Relaxed structures: Ag

Biaxial strain was applied to pure Ag in the (001) plane. Positive strain is tensile. The atoms and the rest of the lattice relaxed, so that the only stress is the imposed one.

Ag (Fm-3m), -1.5% biaxial strain in the (001) plane, relaxed in PBEsol (our DFT code):
{"group": "I4/mmm", "cell": {"a": 2.824, "c": 4.142}, "sites": [["Ag", "2a", 0, 0, 0]]}

Ag (Fm-3m), -1.5% biaxial strain in the (001) plane, relaxed in PBE (VASP):
{"group": "I4/mmm", "cell": {"a": 2.888, "c": 4.235}, "sites": [["Ag", "2a", 0, 0, 0]]}

Ag (Fm-3m), -1.5% biaxial strain in the (001) plane, relaxed in r2SCAN (our DFT code):
{"group": "I4/mmm", "cell": {"a": 2.858, "c": 4.193}, "sites": [["Ag", "2a", 0, 0, 0]]}

Ag (Fm-3m), -1.5% biaxial strain in the (001) plane, relaxed in LDA (SIESTA):
{"group": "I4/mmm", "cell": {"a": 2.798, "c": 4.115}, "sites": [["Ag", "2a", 0, 0, 0]]}

Ag (Fm-3m), -0.75% biaxial strain in the (001) plane, relaxed in PBEsol (our DFT code):
{"group": "I4/mmm", "cell": {"a": 2.845, "c": 4.103}, "sites": [["Ag", "2a", 0, 0, 0]]}

Ag (Fm-3m), -0.75% biaxial strain in the (001) plane, relaxed in PBE (VASP):
{"group": "I4/mmm", "cell": {"a": 2.91, "c": 4.194}, "sites": [["Ag", "2a", 0, 0, 0]]}

Ag (Fm-3m), -0.75% biaxial strain in the (001) plane, relaxed in r2SCAN (our DFT code):
{"group": "I4/mmm", "cell": {"a": 2.88, "c": 4.153}, "sites": [["Ag", "2a", 0, 0, 0]]}

Ag (Fm-3m), -0.75% biaxial strain in the (001) plane, relaxed in LDA (SIESTA):
{"group": "I4/mmm", "cell": {"a": 2.819, "c": 4.066}, "sites": [["Ag", "2a", 0, 0, 0]]}

Ag (Fm-3m), +0.75% biaxial strain in the (001) plane, relaxed in PBEsol (our DFT code):
{"group": "I4/mmm", "cell": {"a": 2.888, "c": 4.004}, "sites": [["Ag", "2a", 0, 0, 0]]}

Ag (Fm-3m), +0.75% biaxial strain in the (001) plane, relaxed in PBE (VASP):
{"group": "I4/mmm", "cell": {"a": 2.954, "c": 4.103}, "sites": [["Ag", "2a", 0, 0, 0]]}

Ag (Fm-3m), +0.75% biaxial strain in the (001) plane, relaxed in r2SCAN (our DFT code):
{"group": "I4/mmm", "cell": {"a": 2.924, "c": 4.06}, "sites": [["Ag", "2a", 0, 0, 0]]}

Ag (Fm-3m), +0.75% biaxial strain in the (001) plane, relaxed in LDA (SIESTA):
{"group": "I4/mmm", "cell": {"a": 2.861, "c": 3.967}, "sites": [["Ag", "2a", 0, 0, 0]]}

Ag (Fm-3m), +1.5% biaxial strain in the (001) plane, relaxed in PBEsol (our DFT code):
{"group": "I4/mmm", "cell": {"a": 2.91, "c": 3.963}, "sites": [["Ag", "2a", 0, 0, 0]]}

Ag (Fm-3m), +1.5% biaxial strain in the (001) plane, relaxed in PBE (VASP):
{"group": "I4/mmm", "cell": {"a": 2.976, "c": 4.058}, "sites": [["Ag", "2a", 0, 0, 0]]}

Ag (Fm-3m), +1.5% biaxial strain in the (001) plane, relaxed in r2SCAN (our DFT code):
{"group": "I4/mmm", "cell": {"a": 2.946, "c": 4.014}, "sites": [["Ag", "2a", 0, 0, 0]]}

Ag (Fm-3m), +1.5% biaxial strain in the (001) plane, relaxed in LDA (SIESTA):
{"group": "I4/mmm", "cell": {"a": 2.883, "c": 3.924}, "sites": [["Ag", "2a", 0, 0, 0]]}

Ag (Fm-3m), +1.5% biaxial strain in the (001) plane, other dimensions held, relaxed in PBEsol (our DFT code):
{"group": "I4/mmm", "cell": {"a": 2.91, "c": 4.054}, "sites": [["Ag", "2a", 0, 0, 0]]}

Ag (Fm-3m), +1.5% biaxial strain in the (001) plane, other dimensions held, relaxed in PBE (VASP):
{"group": "I4/mmm", "cell": {"a": 2.976, "c": 4.147}, "sites": [["Ag", "2a", 0, 0, 0]]}

Ag (Fm-3m), +1.5% biaxial strain in the (001) plane, other dimensions held, relaxed in r2SCAN (our DFT code):
{"group": "I4/mmm", "cell": {"a": 2.946, "c": 4.104}, "sites": [["Ag", "2a", 0, 0, 0]]}

Ag (Fm-3m), +1.5% biaxial strain in the (001) plane, other dimensions held, relaxed in LDA (SIESTA):
{"group": "I4/mmm", "cell": {"a": 2.883, "c": 4.017}, "sites": [["Ag", "2a", 0, 0, 0]]}
